Trigonal HfTi3TaN5 from first principles

This crystal was built from HfTi3NbN5 (R3m; itself made from TiN by substitution) by replacing Nb by Ta.

Method
We optimised the atoms and lattice with plane-wave PBE in Quantum ESPRESSO, keeping the symmetry. For comparison we relaxed it with the machine-learned potential SevenNet-l3i5 and PBEsol (VASP).

Computing times, on virtual CPUs of a shared server
Method | k-points | One run
PBE (Quantum ESPRESSO) | 12×12×12 | 6.7 min on 16 CPUs
PBEsol (VASP) | 12×12×12 | not given
r2SCAN (VASP) | 12×12×12 | not given
SevenNet-l3i5 | n/a | 1 s on 1 CPU
One run is the wall time to compute the 10-atom cell from scratch, at fixed geometry with those k-points, plus any analysis of its bands, orbitals and charges, which differs between methods.

The density of states is a broadened average over interpolated bands, and can be 20% or more from the value at the Fermi level itself.

Structure
data_HfTi3TaN5
_symmetry_space_group_name_H-M 'R3m'
_symmetry_Int_Tables_number 160
_cell_length_a 3.078
_cell_length_b 3.078
_cell_length_c 37.596
_cell_angle_alpha 90
_cell_angle_beta 90
_cell_angle_gamma 120
loop_
_atom_site_label
_atom_site_fract_x
_atom_site_fract_y
_atom_site_fract_z
N1 0 0 0.3017
N2 0 0 0.8975
N3 0 0 0.4993
N4 0 0 0.1014
N5 0 0 0.6999
Ti1 0 0 0.0012
Ti2 0 0 0.1977
Ti3 0 0 0.8014
Ta1 0 0 0.4004
Hf1 0 0 0.5995

Properties
Property | Method and value
Formation energy (eV/atom) | PBE gives −1.560, SevenNet-l3i5 gives −1.609, PBEsol gives −1.781
Volume per atom (Å³) | PBE gives 10.29, SevenNet-l3i5 gives 10.28, PBEsol gives 9.98
Bulk modulus (GPa) | SevenNet-l3i5 gives 268
Density of states at E_F (states/eV per atom) | PBE gives 0.40, PBEsol gives 0.38

It has no band gap in PBE.

Stability
At 0 K, SevenNet-l3i5 finds it unstable, with imaginary vibration in a supercell of 40 atoms (down to 91i cm⁻¹).